Relaxed structures: As2Se3

In As2Se3, one As atom in 12 (6-fold site) was replaced by Sc, Rh or Ta. All runs used one cell of 30 atoms, in which the atoms and the lattice relaxed.

As2Se3 (C2/m), relaxed in r2SCAN+D3(BJ):
{"group": "C2/m", "cell": {"a": 13.67, "b": 3.727, "c": 9.494, "beta": 94.69}, "sites": [["As", "4i", 0.1155, 0, 0.4331], ["As", "4i", 0.2045, 0.5, 0.1378], ["Se", "4i", 0.0336, 0.5, 0.2896], ["Se", "4i", 0.1311, 0, 0.9661], ["Se", "4i", 0.2272, 0.5, 0.6656]]}

Sc substituting for As (6-fold site) in As2Se3 (C2/m), 1 in 12, relaxed in r2SCAN+D3(BJ):
30
Lattice="6.8203 5.6135 -0.0112 -6.8203 5.6135 0.0112 -0.8433 0 9.4777" pbc="T T T"
Se -1.796 3.715 0.332
Se 5.002 5.613 0.327
Se -1.796 7.511 0.332
As -4.12 3.78 1.279
As 2.677 5.613 1.302
As -4.12 7.447 1.279
Se 0.21 1.864 2.75
Se 0.196 5.613 2.72
Se 0.21 9.363 2.75
Se 3.43 3.747 3.22
Se -3.364 5.613 3.182
Se 3.43 7.479 3.22
As 1.187 3.75 4.091
As -5.601 5.613 4.103
As 1.187 7.477 4.091
As 4.705 5.613 5.334
As -2.075 3.704 5.357
As -2.075 7.523 5.357
Se -4.276 3.743 6.327
Se 2.516 5.613 6.333
Se -4.276 7.484 6.327
Se -1.065 1.862 6.718
Se -1.079 5.613 6.722
Se -1.065 9.365 6.718
Sc -3.439 5.613 8.097
As 3.325 3.762 8.186
As 3.325 7.465 8.186
Se 0.981 3.741 9.154
Se -5.867 5.613 9.218
Se 0.981 7.486 9.154

Sc substituting for As (6-fold site) in As2Se3 (C2/m), 1 in 12, relaxed in rVV10:
30
Lattice="6.7991 5.7678 -0.1085 -6.7991 5.7678 0.1085 -0.9757 0 9.6484" pbc="T T T"
Se 5.03 5.768 0.279
Se -1.749 3.835 0.364
Se -1.749 7.701 0.364
As -4.145 3.883 1.34
As 2.627 5.768 1.267
As -4.145 7.652 1.34
Se 0.109 5.768 2.743
Se 0.122 1.916 2.759
Se 0.122 9.62 2.759
Se 3.419 3.843 3.249
Se 3.419 7.693 3.249
Se -3.36 5.768 3.311
As 1.114 3.851 4.154
As 1.114 7.685 4.154
As -5.662 5.768 4.255
As 4.636 5.768 5.347
As -2.132 3.817 5.485
As -2.132 7.718 5.485
Se 2.382 5.768 6.361
Se -4.396 3.862 6.481
Se -4.396 7.673 6.481
Se -1.11 1.915 6.892
Se -1.133 5.768 6.919
Se -1.11 9.62 6.892
As 3.228 3.859 8.28
Sc -3.542 5.768 8.283
As 3.228 7.677 8.28
Se 0.796 3.846 9.274
Se 0.796 7.689 9.274
Se -6.017 5.768 9.404

Sc substituting for As (6-fold site) in As2Se3 (C2/m), 1 in 12, relaxed in r2SCAN+rVV10:
30
Lattice="6.835 5.618 -0.0033 -6.835 5.618 0.0033 -0.8342 0 9.4893" pbc="T T T"
Se -1.801 3.719 0.329
Se 5.011 5.618 0.332
Se -1.801 7.517 0.329
As -4.128 3.783 1.275
As 2.684 5.618 1.31
As -4.128 7.453 1.275
Se 0.2 5.618 2.724
Se 0.214 1.865 2.755
Se 0.214 9.371 2.755
Se 3.439 3.751 3.225
Se -3.37 5.618 3.176
Se 3.439 7.485 3.225
As 1.194 3.753 4.098
As -5.608 5.618 4.103
As 1.194 7.483 4.098
As 4.724 5.618 5.347
As -2.071 3.707 5.362
As -2.071 7.529 5.362
Se -4.276 3.745 6.331
Se 2.531 5.618 6.346
Se -4.276 7.491 6.331
Se -1.058 1.863 6.725
Se -1.073 5.618 6.732
Se -1.058 9.373 6.725
Sc -3.438 5.618 8.103
As 3.34 3.765 8.203
As 3.34 7.471 8.203
Se 0.994 3.744 9.168
Se -5.869 5.618 9.225
Se 0.994 7.492 9.168

Rh substituting for As (6-fold site) in As2Se3 (C2/m), 1 in 12, relaxed in r2SCAN+D3(BJ):
30
Lattice="6.7612 5.5737 -0.0219 -6.7612 5.5737 0.0219 -0.8509 0 9.4146" pbc="T T T"
Se -1.842 3.827 0.224
Se -1.842 7.32 0.224
Se 5.009 5.574 0.361
As 2.671 5.574 1.241
As -4.112 3.744 1.301
As -4.112 7.403 1.301
Se 0.157 1.867 2.705
Se 0.175 5.574 2.747
Se 0.157 9.281 2.705
Se -3.37 5.574 3.178
Se 3.426 3.698 3.252
Se 3.426 7.449 3.252
As 1.16 3.715 4.088
As -5.618 5.574 4.081
As 1.16 7.433 4.088
As 4.644 5.574 5.244
As -1.996 3.668 5.29
As -1.996 7.479 5.29
Se 2.447 5.574 6.25
Se -4.168 3.812 6.377
Se -4.168 7.335 6.377
Se -1.051 1.838 6.689
Se -1.051 9.309 6.689
Se -1.25 5.574 6.816
Rh -3.446 5.574 7.997
As 3.313 3.713 8.099
As 3.313 7.434 8.099
Se 0.949 3.733 9.078
Se -5.696 5.574 9.099
Se 0.949 7.414 9.078

Rh substituting for As (6-fold site) in As2Se3 (C2/m), 1 in 12, relaxed in rVV10:
30
Lattice="6.7245 5.7419 -0.1353 -6.7245 5.7419 0.1353 -1.0035 0 9.6133" pbc="T T T"
Se -1.798 3.954 0.266
Se 5.03 5.742 0.301
Se -1.798 7.529 0.266
As 2.611 5.742 1.213
As -4.132 3.853 1.377
As -4.132 7.63 1.377
Se 0.055 1.922 2.722
Se 0.073 5.742 2.736
Se 0.055 9.562 2.722
Se 3.39 3.811 3.276
Se -3.358 5.742 3.33
Se 3.39 7.672 3.276
As 1.057 3.83 4.133
As 1.057 7.654 4.133
As -5.661 5.742 4.262
As 4.553 5.742 5.292
As -2.045 3.788 5.442
As -2.045 7.696 5.442
Se 2.288 5.742 6.313
Se -4.282 3.935 6.548
Se -4.282 7.549 6.548
Se -1.1 1.894 6.898
Se -1.1 9.589 6.898
Se -1.304 5.742 7.017
As 3.184 3.828 8.212
Rh -3.558 5.742 8.206
As 3.184 7.656 8.212
Se 0.734 3.847 9.224
Se 0.734 7.637 9.224
Se -5.853 5.742 9.333

Rh substituting for As (6-fold site) in As2Se3 (C2/m), 1 in 12, relaxed in r2SCAN+rVV10:
30
Lattice="6.7748 5.5814 -0.0175 -6.7748 5.5814 0.0175 -0.8464 0 9.4205" pbc="T T T"
Se -1.847 3.835 0.22
Se -1.847 7.328 0.22
Se 5.019 5.581 0.364
As 2.678 5.581 1.247
As -4.121 3.749 1.299
As -4.121 7.414 1.299
Se 0.161 1.869 2.708
Se 0.161 9.293 2.708
Se 0.18 5.581 2.751
Se -3.376 5.581 3.179
Se 3.435 3.704 3.254
Se 3.435 7.459 3.254
As 1.167 3.719 4.094
As -5.626 5.581 4.083
As 1.167 7.443 4.094
As 4.658 5.581 5.25
As -1.999 3.674 5.29
As -1.999 7.488 5.29
Se 2.458 5.581 6.256
Se -4.173 3.818 6.38
Se -4.173 7.344 6.38
Se -1.05 1.842 6.691
Se -1.05 9.321 6.691
Se -1.25 5.581 6.818
Rh -3.448 5.581 8
As 3.325 3.718 8.107
As 3.325 7.445 8.107
Se 0.957 3.738 9.087
Se -5.7 5.581 9.1
Se 0.957 7.425 9.087

Ta substituting for As (6-fold site) in As2Se3 (C2/m), 1 in 12, relaxed in r2SCAN+D3(BJ):
30
Lattice="6.7867 5.7356 0.0026 -6.7867 5.7356 -0.0026 -0.8208 0 9.4085" pbc="T T T"
Se -1.809 3.899 0.242
Se -1.809 7.572 0.242
Se 4.954 5.736 0.311
As -4.123 3.803 1.35
As 2.61 5.736 1.274
As -4.123 7.668 1.35
Se 0.215 1.91 2.688
Se 0.145 5.736 2.663
Se 0.215 9.561 2.688
Se 3.352 3.796 3.138
Se -3.396 5.736 3.123
Se 3.352 7.675 3.138
As 1.083 3.853 3.99
As -5.638 5.736 4.01
As 1.083 7.618 3.99
As -1.884 3.74 5.408
As 4.82 5.736 5.378
As -1.884 7.732 5.408
Se -4.138 3.88 6.327
Se 2.578 5.736 6.3
Se -4.138 7.591 6.327
Se -0.993 1.865 6.703
Se -0.993 9.606 6.703
Se -1.108 5.736 6.785
As 3.286 3.87 8.131
Ta -3.467 5.736 8.069
As 3.286 7.601 8.131
Se 0.974 3.835 9.104
Se -5.74 5.736 9.056
Se 0.974 7.636 9.104

Ta substituting for As (6-fold site) in As2Se3 (C2/m), 1 in 12, relaxed in rVV10:
30
Lattice="6.7567 5.8675 -0.1362 -6.7567 5.8675 0.1362 -1.0097 0 9.5659" pbc="T T T"
Se 4.996 5.868 0.207
Se -1.737 4.001 0.287
Se -1.737 7.734 0.287
As 2.573 5.868 1.23
As -4.149 3.881 1.457
As -4.149 7.854 1.457
Se 0.13 1.963 2.687
Se 0.061 5.868 2.69
Se 0.13 9.772 2.687
Se 3.349 3.866 3.186
Se 3.349 7.869 3.186
Se -3.383 5.868 3.297
As 1 3.935 4.074
As 1 7.8 4.074
As -5.684 5.868 4.226
As 4.675 5.868 5.322
As -2.034 3.857 5.466
As -2.034 7.878 5.466
Se 2.372 5.868 6.304
Se -4.335 4.002 6.482
Se -4.335 7.733 6.482
Se -1.106 1.936 6.837
Se -1.106 9.799 6.837
Se -1.223 5.868 6.953
As 3.14 3.951 8.161
As 3.14 7.784 8.161
Ta -3.597 5.868 8.283
Se 0.74 3.928 9.22
Se 0.74 7.807 9.22
Se -5.933 5.868 9.261

Ta substituting for As (6-fold site) in As2Se3 (C2/m), 1 in 12, relaxed in r2SCAN+rVV10:
30
Lattice="6.7918 5.7375 -0.0023 -6.7918 5.7375 0.0023 -0.8282 0 9.4007" pbc="T T T"
Se -1.806 3.898 0.243
Se -1.806 7.577 0.243
Se 4.962 5.737 0.304
As 2.616 5.737 1.276
As -4.13 3.806 1.355
As -4.13 7.669 1.355
Se 0.219 1.912 2.692
Se 0.149 5.737 2.67
Se 0.219 9.563 2.692
Se 3.363 3.797 3.144
Se -3.395 5.737 3.129
Se 3.363 7.678 3.144
As 1.088 3.852 4.004
As -5.636 5.737 4.03
As 1.088 7.623 4.004
As 4.806 5.737 5.35
As -1.904 3.741 5.379
As -1.904 7.734 5.379
Se -4.156 3.886 6.323
Se 2.565 5.737 6.291
Se -4.156 7.589 6.323
Se -1.006 1.87 6.682
Se -1.006 9.604 6.682
Se -1.12 5.737 6.77
As 3.284 3.87 8.115
Ta -3.461 5.737 8.064
As 3.284 7.605 8.115
Se 0.967 3.838 9.098
Se -5.746 5.737 9.054
Se 0.967 7.637 9.098
